Relaxed structures: NbWMo2S8

One point defect at a time was put into NbWMo2S8: S vacancy (site 6 of 8); Mo vacancy (site 1 of 2); Mo vacancy (site 2 of 2). The perfect cell has 36 atoms. Its lattice was held, and the atoms relaxed.

A neutral S vacancy (site 6 of 8) in NbWMo2S8 (P3m1), 36-atom cell, relaxed in PBE+D3(BJ) (GPAW):
{"group": "P31m", "cell": {"a": 5.519, "c": 24.001}, "sites": [["Mo", "1a", 0, 0, 0.6244], ["Mo", "2b", "1/3", "2/3", 0.6244], ["Mo", "3c", 0, 0.664, 0.3758], ["Nb", "3c", 0, 0.6667, 0.8744], ["S", "1a", 0, 0, 0.314], ["S", "1a", 0, 0, 0.8076], ["S", "1a", 0, 0, 0.9413], ["S", "2b", "1/3", "2/3", 0.3107], ["S", "2b", "1/3", "2/3", 0.4405], ["S", "2b", "1/3", "2/3", 0.8076], ["S", "2b", "1/3", "2/3", 0.9413], ["S", "3c", 0, 0.6665, 0.0601], ["S", "3c", 0, 0.6667, 0.6891], ["S", "3c", 0, 0.6667, 0.5597], ["S", "3c", 0, 0.667, 0.1903], ["W", "1a", 0, 0, 0.1251], ["W", "2b", "1/3", "2/3", 0.1252]]}

A neutral Mo vacancy (site 1 of 2) in NbWMo2S8 (P3m1), 36-atom cell, relaxed in PBE+D3(BJ) (GPAW):
{"group": "P31m", "cell": {"a": 5.519, "c": 24.001}, "sites": [["Mo", "2b", "1/3", "2/3", 0.6264], ["Mo", "3c", 0, 0.6664, 0.377], ["Nb", "3c", 0, 0.6665, 0.8724], ["S", "1a", 0, 0, 0.3124], ["S", "1a", 0, 0, 0.4418], ["S", "1a", 0, 0, 0.8058], ["S", "1a", 0, 0, 0.9395], ["S", "2b", "1/3", "2/3", 0.3123], ["S", "2b", "1/3", "2/3", 0.4418], ["S", "2b", "1/3", "2/3", 0.8056], ["S", "2b", "1/3", "2/3", 0.9395], ["S", "3c", 0, 0.6486, 0.5612], ["S", "3c", 0, 0.6548, 0.69], ["S", "3c", 0, 0.6666, 0.0596], ["S", "3c", 0, 0.6667, 0.1898], ["W", "1a", 0, 0, 0.1247], ["W", "2b", "1/3", "2/3", 0.1247]]}

A neutral Mo vacancy (site 2 of 2) in NbWMo2S8 (P3m1), 36-atom cell, relaxed in PBE+D3(BJ) (GPAW):
{"group": "P31m", "cell": {"a": 5.519, "c": 24.001}, "sites": [["Mo", "2b", "1/3", "2/3", 0.3767], ["Mo", "3c", 0, 0.3337, 0.6235], ["Nb", "1a", 0, 0, 0.8743], ["Nb", "2b", "1/3", "2/3", 0.8743], ["S", "1a", 0, 0, 0.0611], ["S", "1a", 0, 0, 0.1912], ["S", "1a", 0, 0, 0.559], ["S", "1a", 0, 0, 0.6882], ["S", "2b", "1/3", "2/3", 0.0609], ["S", "2b", "1/3", "2/3", 0.1912], ["S", "2b", "1/3", "2/3", 0.5588], ["S", "2b", "1/3", "2/3", 0.6882], ["S", "3c", 0, 0.3333, 0.9413], ["S", "3c", 0, 0.3333, 0.8075], ["S", "3c", 0, 0.3435, 0.4402], ["S", "3c", 0, 0.351, 0.3116], ["W", "3c", 0, 0.3336, 0.1261]]}
